Relaxed structures: Li6CS

In Li6CS, every S atom was replaced by Se or Te. Each began in the structure of Li6CS, and the atoms and the lattice relaxed within its symmetry.

Li6CS (P-6m2), unstable to distortion according to a learned potential, relaxed in r2SCAN (VASP) (doubtful):
{"group": "P-6m2", "cell": {"a": 3.956, "c": 7.138}, "sites": [["C", "1a", 0, 0, 0], ["Li", "1e", "2/3", "1/3", 0], ["Li", "1f", "2/3", "1/3", 0.5], ["Li", "2g", 0, 0, 0.2877], ["Li", "2h", "1/3", "2/3", 0.1458], ["S", "1d", "1/3", "2/3", 0.5]]}

Li6CS (P-6m2), unstable to distortion according to a learned potential, relaxed in SCAN (VASP):
{"group": "P-6m2", "cell": {"a": 3.958, "c": 7.16}, "sites": [["C", "1a", 0, 0, 0], ["Li", "1e", "2/3", "1/3", 0], ["Li", "1f", "2/3", "1/3", 0.5], ["Li", "2g", 0, 0, 0.2871], ["Li", "2h", "1/3", "2/3", 0.1453], ["S", "1d", "1/3", "2/3", 0.5]]}

Li6CS (P-6m2), unstable to distortion according to a learned potential, relaxed in PBE (SIESTA):
{"group": "P-6m2", "cell": {"a": 4.015, "c": 7.25}, "sites": [["C", "1a", 0, 0, 0], ["Li", "1e", "2/3", "1/3", 0], ["Li", "1f", "2/3", "1/3", 0.5], ["Li", "2g", 0, 0, 0.2863], ["Li", "2h", "1/3", "2/3", 0.1486], ["S", "1d", "1/3", "2/3", 0.5]]}

Li6CSe (P-6m2), unstable to distortion according to a learned potential, relaxed in SCAN (VASP):
{"group": "P-6m2", "cell": {"a": 4.068, "c": 7.384}, "sites": [["C", "1a", 0, 0, 0], ["Li", "1e", "2/3", "1/3", 0], ["Li", "1f", "2/3", "1/3", 0.5], ["Li", "2g", 0, 0, 0.2786], ["Li", "2h", "1/3", "2/3", 0.1417], ["Se", "1d", "1/3", "2/3", 0.5]]}

Li6CSe (P-6m2), unstable to distortion according to a learned potential, relaxed in PBE (SIESTA):
{"group": "P-6m2", "cell": {"a": 4.123, "c": 7.489}, "sites": [["C", "1a", 0, 0, 0], ["Li", "1e", "2/3", "1/3", 0], ["Li", "1f", "2/3", "1/3", 0.5], ["Li", "2g", 0, 0, 0.2773], ["Li", "2h", "1/3", "2/3", 0.1442], ["Se", "1d", "1/3", "2/3", 0.5]]}

Li6CTe (P-6m2), unstable to distortion according to a learned potential, relaxed in r2SCAN (VASP) (doubtful):
{"group": "P-6m2", "cell": {"a": 4.275, "c": 7.735}, "sites": [["C", "1a", 0, 0, 0], ["Li", "1e", "2/3", "1/3", 0], ["Li", "1f", "2/3", "1/3", 0.5], ["Li", "2g", 0, 0, 0.2657], ["Li", "2h", "1/3", "2/3", 0.1385], ["Te", "1d", "1/3", "2/3", 0.5]]}

Li6CTe (P-6m2), unstable to distortion according to a learned potential, relaxed in PBEsol (Quantum ESPRESSO):
{"group": "P-6m2", "cell": {"a": 4.248, "c": 7.688}, "sites": [["C", "1a", 0, 0, 0], ["Li", "1e", "2/3", "1/3", 0], ["Li", "1f", "2/3", "1/3", 0.5], ["Li", "2g", 0, 0, 0.2682], ["Li", "2h", "1/3", "2/3", 0.1396], ["Te", "1d", "1/3", "2/3", 0.5]]}

Li6CTe (P-6m2), unstable to distortion according to a learned potential, relaxed in SCAN (VASP):
{"group": "P-6m2", "cell": {"a": 4.281, "c": 7.769}, "sites": [["C", "1a", 0, 0, 0], ["Li", "1e", "2/3", "1/3", 0], ["Li", "1f", "2/3", "1/3", 0.5], ["Li", "2g", 0, 0, 0.2648], ["Li", "2h", "1/3", "2/3", 0.1376], ["Te", "1d", "1/3", "2/3", 0.5]]}

Li6CTe (P-6m2), unstable to distortion according to a learned potential, relaxed in PBE (SIESTA):
{"group": "P-6m2", "cell": {"a": 4.325, "c": 7.831}, "sites": [["C", "1a", 0, 0, 0], ["Li", "1e", "2/3", "1/3", 0], ["Li", "1f", "2/3", "1/3", 0.5], ["Li", "2g", 0, 0, 0.2651], ["Li", "2h", "1/3", "2/3", 0.14], ["Te", "1d", "1/3", "2/3", 0.5]]}

Li6CSe (P-6m2), held on the lattice of Li6CS, relaxed in r2SCAN (VASP) (doubtful):
{"group": "P-6m2", "cell": {"a": 3.957, "c": 7.135}, "sites": [["C", "1a", 0, 0, 0], ["Li", "1e", "2/3", "1/3", 0], ["Li", "1f", "2/3", "1/3", 0.5], ["Li", "2g", 0, 0, 0.2855], ["Li", "2h", "1/3", "2/3", 0.144], ["Se", "1d", "1/3", "2/3", 0.5]]}

Li6CSe (P-6m2), held on the lattice of Li6CS, relaxed in PBEsol (Quantum ESPRESSO):
{"group": "P-6m2", "cell": {"a": 3.938, "c": 7.115}, "sites": [["C", "1a", 0, 0, 0], ["Li", "1e", "2/3", "1/3", 0], ["Li", "1f", "2/3", "1/3", 0.5], ["Li", "2g", 0, 0, 0.2857], ["Li", "2h", "1/3", "2/3", 0.144], ["Se", "1d", "1/3", "2/3", 0.5]]}

Li6CSe (P-6m2), held on the lattice of Li6CS, relaxed in SCAN (VASP):
{"group": "P-6m2", "cell": {"a": 3.958, "c": 7.16}, "sites": [["C", "1a", 0, 0, 0], ["Li", "1e", "2/3", "1/3", 0], ["Li", "1f", "2/3", "1/3", 0.5], ["Li", "2g", 0, 0, 0.2836], ["Li", "2h", "1/3", "2/3", 0.1418], ["Se", "1d", "1/3", "2/3", 0.5]]}

Li6CSe (P-6m2), held on the lattice of Li6CS, relaxed in PBE (SIESTA):
{"group": "P-6m2", "cell": {"a": 4.016, "c": 7.247}, "sites": [["C", "1a", 0, 0, 0], ["Li", "1e", "2/3", "1/3", 0], ["Li", "1f", "2/3", "1/3", 0.5], ["Li", "2g", 0, 0, 0.2822], ["Li", "2h", "1/3", "2/3", 0.1447], ["Se", "1d", "1/3", "2/3", 0.5]]}
